Relaxed structures from a DFT study of a vacancy on As's site in InAs (F-43m)

They can include metastable forms, forms that only their symmetry keeps from distorting, and reference structures, such as a clean host or a free molecule. Many lattices were held, and may come from another functional.

A supercell with the defect (31 As and 32 In atoms, charge +1), relaxed in r2SCAN:
63
Lattice="0 12.2627 0 -12.2627 0 0 0 0 12.2627" pbc="T T T"
In -12.232 6.176 0.031
In -6.118 12.227 0.037
In -11.879 0.073 0.384
As -4.599 1.531 1.533
As -1.566 4.623 1.495
As -10.73 7.724 1.533
As -4.599 7.71 1.533
As -7.723 10.752 1.53
As -1.475 10.752 1.536
As -7.631 4.623 1.571
In -9.581 0.073 2.682
In -9.227 6.177 3.036
In -3.079 12.227 3.029
In -6.168 2.99 3.094
In -3.123 6.138 3.08
In -6.174 9.226 3.07
In -0.051 9.18 3.117
In -0.278 3.315 3.344
As -7.846 1.424 4.417
As -10.733 10.752 4.54
As -1.572 1.47 4.638
As -10.692 4.623 4.632
As -4.629 4.558 4.596
As -1.565 7.625 4.631
As -7.669 7.651 4.594
As -4.609 10.729 4.595
In -6.212 0.002 6.05
In -9.168 2.99 6.095
In -6.133 6.121 6.129
In -9.193 9.226 6.089
In -3.08 9.2 6.146
In -12.226 12.227 6.145
In -3.103 3.055 6.169
In -0.014 6.138 6.189
As -7.666 4.558 7.634
As -10.73 1.531 7.664
As -4.598 1.461 7.664
As -1.531 4.558 7.695
As -4.598 7.648 7.664
As -10.73 7.71 7.664
As -7.668 10.729 7.654
As -1.529 10.729 7.675
In -9.183 6.138 9.14
In -0.029 2.99 9.234
In -6.093 3.054 9.159
In -3.064 6.121 9.199
In -6.117 9.2 9.183
In -0.004 9.226 9.24
In -9.233 12.227 9.184
In -2.984 0.001 9.278
As -7.625 1.471 10.691
As -10.768 4.623 10.697
As -4.568 4.558 10.732
As -7.632 7.625 10.698
As -1.528 7.651 10.735
As -4.588 10.729 10.734
As -10.727 10.752 10.788
As -1.351 1.423 10.912
In -8.919 3.315 11.985
In -3.029 2.99 12.234
In -6.074 6.138 12.248
In -9.146 9.18 12.212
In -3.023 9.226 12.258

A supercell with the defect (107 As and 108 In atoms, charge +1), relaxed in r2SCAN:
215
Lattice="0 18.3941 0 -18.3941 0 0 0 0 18.3941" pbc="T T T"
In -6.132 0.007 -0.001
In -12.372 6.024 0.009
In -9.228 9.168 0.007
In -6.103 12.293 0.006
In -2.96 15.436 0.004
In -18.004 0.393 0.084
In -15.721 2.676 0.097
As -13.993 4.403 1.45
As -1.336 17.061 1.438
As -10.73 1.53 1.533
As -4.599 1.538 1.534
As -7.671 4.6 1.531
As -1.57 4.637 1.48
As -10.794 7.603 1.509
As -16.866 7.666 1.533
As -4.611 7.676 1.521
As -13.797 10.726 1.532
As -7.665 10.731 1.511
As -1.534 10.738 1.531
As -16.859 13.797 1.534
As -10.72 13.785 1.521
As -4.537 13.859 1.506
As -13.758 16.825 1.48
As -7.659 16.862 1.532
In -12.291 3.091 3.001
In -15.305 6.105 3.001
In -0.027 15.361 2.999
In -3.035 18.369 3
In -9.191 -0.001 3.06
In -6.138 3.069 3.059
In -9.215 6.134 3.054
In -3.097 6.163 3.075
In -12.262 9.182 3.054
In -6.142 9.209 3.061
In -0.004 9.205 3.059
In -15.328 12.259 3.061
In -9.187 12.254 3.062
In -3.068 12.283 3.053
In -12.233 15.299 3.075
In -6.114 15.328 3.054
In -0.262 3.327 3.305
In -15.069 18.134 3.304
As -7.665 1.533 4.593
As -1.561 1.498 4.627
As -13.772 1.571 4.625
As -16.824 4.624 4.624
As -10.757 4.589 4.571
As -4.607 4.601 4.597
As -13.807 7.639 4.572
As -7.676 7.665 4.586
As -1.536 7.672 4.597
As -16.864 10.731 4.593
As -10.732 10.72 4.587
As -4.599 10.742 4.586
As -13.795 13.79 4.599
As -7.654 13.797 4.587
As -1.523 13.823 4.571
As -16.899 16.836 4.627
As -10.724 16.86 4.598
As -4.573 16.873 4.572
In -6.12 -0.001 6.11
In -9.211 3.068 6.109
In -12.265 6.131 6.118
In -6.145 6.139 6.128
In -15.329 9.186 6.109
In -9.201 9.196 6.13
In -3.074 9.209 6.128
In -12.258 12.252 6.13
In -6.13 12.266 6.13
In -0.003 12.277 6.111
In -9.186 15.322 6.129
In -3.065 15.33 6.118
In -18.377 0.019 6.182
In -15.349 3.047 6.184
In -3.099 3.081 6.162
In -0.017 6.161 6.16
In -15.315 15.299 6.163
In -12.235 18.379 6.16
As -16.864 1.533 7.718
As -10.721 1.542 7.673
As -4.612 1.525 7.676
As -13.795 4.601 7.662
As -7.683 4.599 7.651
As -1.541 4.605 7.673
As -16.855 7.675 7.674
As -10.738 7.659 7.659
As -4.608 7.672 7.658
As -13.799 10.715 7.652
As -7.666 10.731 7.659
As -1.534 10.746 7.652
As -16.872 13.785 7.676
As -10.724 13.788 7.658
As -4.594 13.802 7.659
As -13.792 16.857 7.674
As -7.651 16.863 7.652
As -1.537 16.859 7.663
In -3.065 -0.002 9.205
In -12.267 3.068 9.204
In -6.154 3.071 9.196
In -0.018 3.083 9.227
In -15.328 6.129 9.205
In -9.206 6.13 9.198
In -3.081 6.146 9.201
In -12.267 9.191 9.197
In -6.137 9.202 9.2
In -0.007 9.218 9.196
In -15.326 12.244 9.197
In -9.194 12.259 9.2
In -3.065 12.27 9.198
In -12.251 15.316 9.202
In -6.127 15.331 9.197
In -0.003 15.332 9.205
In -15.314 18.38 9.228
In -9.179 18.39 9.197
As -13.792 1.535 10.741
As -7.667 1.535 10.748
As -1.54 1.531 10.74
As -16.861 4.604 10.74
As -10.735 4.597 10.736
As -4.616 4.603 10.724
As -13.799 7.661 10.736
As -7.672 7.665 10.728
As -1.538 7.679 10.724
As -16.862 10.73 10.748
As -10.732 10.724 10.728
As -4.6 10.736 10.729
As -13.793 13.781 10.725
As -7.66 13.796 10.728
As -1.533 13.798 10.738
As -16.865 16.857 10.74
As -10.717 16.858 10.725
As -4.598 16.863 10.737
In -18.382 0.014 12.274
In -6.116 0.009 12.279
In -15.342 3.054 12.275
In -9.217 3.06 12.282
In -3.082 3.07 12.255
In -12.27 6.127 12.272
In -6.144 6.134 12.266
In -0.004 6.148 12.257
In -15.337 9.18 12.281
In -9.203 9.194 12.267
In -3.068 9.208 12.266
In -18.387 12.28 12.281
In -12.262 12.252 12.267
In -6.13 12.267 12.268
In -15.325 15.314 12.256
In -9.187 15.327 12.267
In -3.062 15.334 12.272
In -12.248 18.392 12.257
As -16.863 1.533 13.819
As -10.755 1.532 13.822
As -4.577 1.536 13.821
As -13.807 4.589 13.799
As -7.676 4.598 13.802
As -1.554 4.619 13.767
As -16.864 7.642 13.822
As -10.737 7.659 13.802
As -4.609 7.673 13.794
As -13.798 10.72 13.802
As -7.666 10.73 13.795
As -1.532 10.74 13.802
As -16.86 13.819 13.822
As -10.722 13.787 13.795
As -4.595 13.8 13.802
As -13.778 16.842 13.768
As -7.655 16.864 13.802
As -1.525 16.872 13.799
In -9.197 0 15.327
In -6.135 3.069 15.328
In -0.034 3.102 15.306
In -9.213 6.125 15.34
In -3.074 6.14 15.318
In -12.271 9.183 15.34
In -6.137 9.202 15.334
In -0.002 9.199 15.328
In -15.327 12.261 15.327
In -9.193 12.258 15.335
In -3.059 12.277 15.34
In -12.256 15.322 15.319
In -6.118 15.336 15.34
In -15.295 18.363 15.306
In -3.025 0.008 15.359
In -12.307 3.06 15.36
In -15.336 6.09 15.36
In -18.389 15.372 15.358
As -13.865 1.531 16.895
As -7.666 1.534 16.86
As -1.469 1.54 16.893
As -16.866 4.532 16.895
As -10.752 4.584 16.872
As -4.6 4.604 16.856
As -13.813 7.644 16.872
As -7.673 7.661 16.863
As -1.537 7.663 16.857
As -16.862 10.73 16.86
As -10.735 10.723 16.864
As -4.596 10.737 16.864
As -13.792 13.796 16.857
As -7.659 13.8 16.864
As -1.517 13.816 16.871
As -16.857 16.927 16.893
As -10.733 16.859 16.858
As -4.58 16.88 16.871
In -12.253 0.035 18.358
In -3.079 3.037 18.358
In -9.199 3.063 18.391
In -18.361 6.143 18.359
In -6.139 6.128 18.39
In -15.333 9.197 18.392
In -3.06 9.204 18.391
In -18.389 12.264 18.392
In -12.269 12.257 18.391
In -15.36 15.317 18.359
In -9.192 15.335 18.391

A supercell with the defect (31 As and 32 In atoms, charge +1), relaxed in HSE06 with r2SCAN's correction to the forces for the k-mesh:
63
Lattice="0 12.2189 0 -12.2189 0 0 0 0 12.2189" pbc="T T T"
In -6.194 6.031 0.011
In -2.979 9.247 0.013
In -11.845 0.381 0.063
In -9.548 2.677 0.061
As -7.821 4.403 1.426
As -1.349 10.875 1.43
As -4.586 1.53 1.532
As -1.572 4.626 1.476
As -10.696 7.639 1.533
As -4.586 7.64 1.467
As -7.6 10.655 1.479
In -6.15 3.084 2.988
In -9.141 6.074 2.987
In -0.031 9.201 2.991
In -3.023 12.194 2.989
In -3.1 6.15 3.054
In -6.076 9.126 3.055
In -0.295 3.348 3.329
In -8.879 11.932 3.331
As -1.566 1.494 4.618
As -7.606 1.57 4.618
As -10.657 4.62 4.617
As -4.617 4.582 4.551
As -7.644 7.608 4.551
As -1.529 7.671 4.551
As -10.733 10.661 4.618
As -4.555 10.697 4.55
In -3.12 3.07 6.128
In -6.117 6.109 6.108
In -0.019 6.17 6.128
In -9.156 9.107 6.127
In -3.057 9.169 6.108
In -6.056 12.206 6.127
In -12.195 0.033 6.165
In -9.199 3.028 6.166
As -7.646 4.582 7.635
As -1.564 4.618 7.605
As -4.587 7.641 7.628
As -7.609 10.662 7.605
As -1.526 10.701 7.634
As -10.696 1.532 7.703
As -4.585 1.53 7.69
As -10.695 7.64 7.69
In -3.019 -0.001 9.203
In -6.155 3.061 9.2
In -0.057 3.11 9.155
In -9.166 6.072 9.203
In -3.074 6.127 9.175
In -6.101 9.152 9.177
In -0.009 9.208 9.201
In -9.119 12.17 9.153
As -7.694 1.523 10.717
As -1.477 1.54 10.719
As -10.703 4.533 10.719
As -4.597 4.583 10.698
As -7.644 7.631 10.7
As -1.529 7.652 10.698
As -10.687 10.749 10.718
As -4.574 10.697 10.7
In -6.1 0.035 12.193
In -3.076 3.023 12.194
In -12.192 6.128 12.193
In -9.204 9.153 12.197

A supercell with the defect (31 As and 32 In atoms, charge +1), relaxed in PBEsol with r2SCAN's correction to the forces for the k-mesh:
63
Lattice="0 12.2452 0 -12.2452 0 0 0 0 12.2452" pbc="T T T"
In -6.21 6.043 0.013
In -2.982 9.269 0.009
In -11.848 0.405 0.097
In -9.583 2.669 0.098
As -7.844 4.406 1.42
As -1.341 10.909 1.41
As -4.594 1.534 1.543
As -1.576 4.637 1.469
As -10.717 7.659 1.543
As -4.595 7.658 1.463
As -7.615 10.677 1.471
In -6.166 3.097 2.993
In -9.155 6.085 2.992
In -0.04 9.228 2.992
In -3.022 12.211 2.99
In -3.103 6.16 3.058
In -6.092 9.15 3.061
In -0.278 3.333 3.311
In -8.919 11.976 3.31
As -1.571 1.491 4.626
As -7.624 1.577 4.623
As -10.676 4.629 4.623
As -4.628 4.594 4.56
As -7.659 7.624 4.56
As -1.532 7.687 4.558
As -10.762 10.683 4.626
As -4.564 10.721 4.558
In -3.125 3.074 6.136
In -6.128 6.125 6.124
In -0.019 6.18 6.135
In -9.179 9.129 6.135
In -3.066 9.186 6.119
In -6.073 12.234 6.134
In -12.216 0.038 6.179
In -9.224 3.029 6.179
As -7.665 4.59 7.646
As -1.568 4.626 7.621
As -4.595 7.658 7.649
As -7.626 10.686 7.62
As -1.531 10.724 7.644
As -10.719 1.534 7.734
As -4.598 1.533 7.712
As -10.719 7.655 7.712
In -6.175 3.07 9.223
In -0.059 3.118 9.182
In -9.186 6.079 9.225
In -3.079 6.138 9.197
In -6.116 9.174 9.197
In -0.012 9.233 9.221
In -9.135 12.193 9.182
In -3.021 12.241 9.224
As -4.607 4.591 10.721
As -7.662 7.646 10.722
As -1.527 7.665 10.722
As -4.588 10.724 10.723
As -7.721 1.537 10.753
As -1.471 1.531 10.753
As -10.716 4.53 10.754
As -10.722 10.781 10.753
In -6.113 0.045 12.221
In -3.082 3.024 12.217
In -12.208 6.14 12.222
In -9.228 9.172 12.218
